Relaxed structures: Mo2SeTe3

In Mo2SeTe3, every Mo atom was replaced by Zr or W. Each began in the structure of Mo2SeTe3, and the atoms and the lattice relaxed within its symmetry.

Mo2SeTe3 (Pm), relaxed in r2SCAN+D3(BJ) (VASP):
{"group": "Pm", "cell": {"a": 6.234, "b": 3.433, "c": 13.791, "beta": 93.72}, "sites": [["Mo", "1a", 0.2209, 0, 0.0018], ["Mo", "1a", 0.6443, 0, 0.4907], ["Mo", "1b", 0.2895, 0.5, 0.5058], ["Mo", "1b", 0.8442, 0.5, 0.99], ["Se", "1b", 0.4424, 0.5, 0.9053], ["Se", "1b", 0.5291, 0.5, 0.3649], ["Te", "1a", 0.0232, 0, 0.3892], ["Te", "1a", 0.411, 0, 0.6496], ["Te", "1a", 0.6214, 0, 0.1088], ["Te", "1a", 0.9298, 0, 0.847], ["Te", "1b", 0.1324, 0.5, 0.1438], ["Te", "1b", 0.9118, 0.5, 0.6031]]}

Mo2SeTe3 (Pm), relaxed in LDA (SIESTA):
{"group": "Pm", "cell": {"a": 6.187, "b": 3.425, "c": 13.165, "beta": 93.85}, "sites": [["Mo", "1a", 0.2177, 0, 0.0017], ["Mo", "1a", 0.6452, 0, 0.4904], ["Mo", "1b", 0.2938, 0.5, 0.5064], ["Mo", "1b", 0.841, 0.5, 0.9889], ["Se", "1b", 0.4397, 0.5, 0.9014], ["Se", "1b", 0.5308, 0.5, 0.3571], ["Te", "1a", 0.0263, 0, 0.3859], ["Te", "1a", 0.4156, 0, 0.6589], ["Te", "1a", 0.6202, 0, 0.1129], ["Te", "1a", 0.9266, 0, 0.8389], ["Te", "1b", 0.1292, 0.5, 0.1513], ["Te", "1b", 0.9138, 0.5, 0.6059]]}

Zr2SeTe3 (Pm), relaxed in PBE+D3(BJ) (VASP):
{"group": "Pm", "cell": {"a": 6.67, "b": 3.838, "c": 13.422, "beta": 99.13}, "sites": [["Se", "1b", 0.3774, 0.5, 0.8775], ["Se", "1b", 0.5466, 0.5, 0.3798], ["Te", "1a", 0.0394, 0, 0.3596], ["Te", "1a", 0.4614, 0, 0.6389], ["Te", "1a", 0.624, 0, 0.1374], ["Te", "1a", 0.8697, 0, 0.8587], ["Te", "1b", 0.1248, 0.5, 0.1327], ["Te", "1b", 0.9634, 0.5, 0.635], ["Zr", "1a", 0.2518, 0, 0.9922], ["Zr", "1a", 0.7435, 0, 0.4951], ["Zr", "1b", 0.2562, 0.5, 0.497], ["Zr", "1b", 0.7418, 0.5, 0.9961]]}

Zr2SeTe3 (Pm), relaxed in LDA (SIESTA):
{"group": "Pm", "cell": {"a": 6.616, "b": 3.809, "c": 13.235, "beta": 99.04}, "sites": [["Se", "1b", 0.377, 0.5, 0.8769], ["Se", "1b", 0.5476, 0.5, 0.3793], ["Te", "1a", 0.041, 0, 0.3593], ["Te", "1a", 0.4618, 0, 0.6395], ["Te", "1a", 0.6229, 0, 0.1379], ["Te", "1a", 0.8694, 0, 0.8584], ["Te", "1b", 0.1236, 0.5, 0.1331], ["Te", "1b", 0.9633, 0.5, 0.6353], ["Zr", "1a", 0.251, 0, 0.992], ["Zr", "1a", 0.7443, 0, 0.4949], ["Zr", "1b", 0.257, 0.5, 0.4972], ["Zr", "1b", 0.7412, 0.5, 0.9962]]}

W2SeTe3 (Pm), relaxed in r2SCAN+D3(BJ) (VASP) (doubtful):
{"group": "Pm", "cell": {"a": 6.191, "b": 3.443, "c": 14.03, "beta": 93.21}, "sites": [["Se", "1b", 0.4436, 0.5, 0.9067], ["Se", "1b", 0.5312, 0.5, 0.3651], ["Te", "1a", 0.0263, 0, 0.3903], ["Te", "1a", 0.4073, 0, 0.6482], ["Te", "1a", 0.6206, 0, 0.1071], ["Te", "1a", 0.9309, 0, 0.8484], ["Te", "1b", 0.1323, 0.5, 0.1437], ["Te", "1b", 0.9078, 0.5, 0.6019], ["W", "1a", 0.2192, 0, 0.0027], ["W", "1a", 0.6422, 0, 0.4899], ["W", "1b", 0.29, 0.5, 0.5058], ["W", "1b", 0.8485, 0.5, 0.9902]]}

W2SeTe3 (Pm), relaxed in PBE+D3(BJ) (VASP):
{"group": "Pm", "cell": {"a": 6.183, "b": 3.429, "c": 13.435, "beta": 93.16}, "sites": [["Se", "1b", 0.4474, 0.5, 0.9019], ["Se", "1b", 0.5283, 0.5, 0.3584], ["Te", "1a", 0.0234, 0, 0.3866], ["Te", "1a", 0.4076, 0, 0.6571], ["Te", "1a", 0.6221, 0, 0.1117], ["Te", "1a", 0.9347, 0, 0.84], ["Te", "1b", 0.1324, 0.5, 0.1503], ["Te", "1b", 0.9056, 0.5, 0.6059], ["W", "1a", 0.2215, 0, 0.0022], ["W", "1a", 0.6399, 0, 0.49], ["W", "1b", 0.2877, 0.5, 0.507], ["W", "1b", 0.8493, 0.5, 0.9888]]}

W2SeTe3 (Pm), relaxed in LDA (SIESTA):
{"group": "Pm", "cell": {"a": 6.122, "b": 3.424, "c": 13.431, "beta": 92.9}, "sites": [["Se", "1b", 0.4466, 0.5, 0.9019], ["Se", "1b", 0.5304, 0.5, 0.3578], ["Te", "1a", 0.0266, 0, 0.3864], ["Te", "1a", 0.406, 0, 0.6583], ["Te", "1a", 0.6223, 0, 0.1114], ["Te", "1a", 0.9338, 0, 0.8393], ["Te", "1b", 0.132, 0.5, 0.1511], ["Te", "1b", 0.9035, 0.5, 0.6059], ["W", "1a", 0.2191, 0, 0.0023], ["W", "1a", 0.6387, 0, 0.4898], ["W", "1b", 0.29, 0.5, 0.5073], ["W", "1b", 0.851, 0.5, 0.9885]]}

Zr2SeTe3 (Pm), held on the lattice of Mo2SeTe3, relaxed in r2SCAN+D3(BJ) (VASP):
{"group": "Pm", "cell": {"a": 6.234, "b": 3.433, "c": 13.792, "beta": 93.78}, "sites": [["Se", "1b", 0.4707, 0.5, 0.8742], ["Se", "1b", 0.4927, 0.5, 0.3717], ["Te", "1a", 0.3764, 0, 0.6431], ["Te", "1a", 0.6618, 0, 0.1425], ["Te", "1a", 0.9654, 0, 0.8548], ["Te", "1a", 0.9948, 0, 0.354], ["Te", "1b", 0.1675, 0.5, 0.141], ["Te", "1b", 0.8711, 0.5, 0.6372], ["Zr", "1a", 0.3189, 0, 0.9939], ["Zr", "1a", 0.6788, 0, 0.4919], ["Zr", "1b", 0.1895, 0.5, 0.4974], ["Zr", "1b", 0.8124, 0.5, 0.9985]]}

Zr2SeTe3 (Pm), held on the lattice of Mo2SeTe3, relaxed in PBE+D3(BJ) (VASP):
{"group": "Pm", "cell": {"a": 6.248, "b": 3.415, "c": 13.068, "beta": 94.01}, "sites": [["Se", "1b", 0.4732, 0.5, 0.8662], ["Se", "1b", 0.4891, 0.5, 0.3629], ["Te", "1a", 0.3783, 0, 0.6512], ["Te", "1a", 0.6604, 0, 0.1497], ["Te", "1a", 0.9672, 0, 0.8489], ["Te", "1a", 0.9947, 0, 0.3486], ["Te", "1b", 0.1685, 0.5, 0.1472], ["Te", "1b", 0.8704, 0.5, 0.6426], ["Zr", "1a", 0.321, 0, 0.9936], ["Zr", "1a", 0.6748, 0, 0.4915], ["Zr", "1b", 0.1897, 0.5, 0.4986], ["Zr", "1b", 0.8127, 0.5, 0.9989]]}

Zr2SeTe3 (Pm), held on the lattice of Mo2SeTe3, relaxed in LDA (SIESTA):
{"group": "Pm", "cell": {"a": 6.187, "b": 3.426, "c": 13.163, "beta": 93.87}, "sites": [["Se", "1b", 0.4719, 0.5, 0.8678], ["Se", "1b", 0.4915, 0.5, 0.3643], ["Te", "1a", 0.377, 0, 0.6499], ["Te", "1a", 0.6601, 0, 0.1484], ["Te", "1a", 0.9658, 0, 0.8509], ["Te", "1a", 0.9967, 0, 0.3505], ["Te", "1b", 0.1683, 0.5, 0.1454], ["Te", "1b", 0.8693, 0.5, 0.6405], ["Zr", "1a", 0.3204, 0, 0.9934], ["Zr", "1a", 0.6759, 0, 0.4911], ["Zr", "1b", 0.191, 0.5, 0.4985], ["Zr", "1b", 0.8121, 0.5, 0.9992]]}
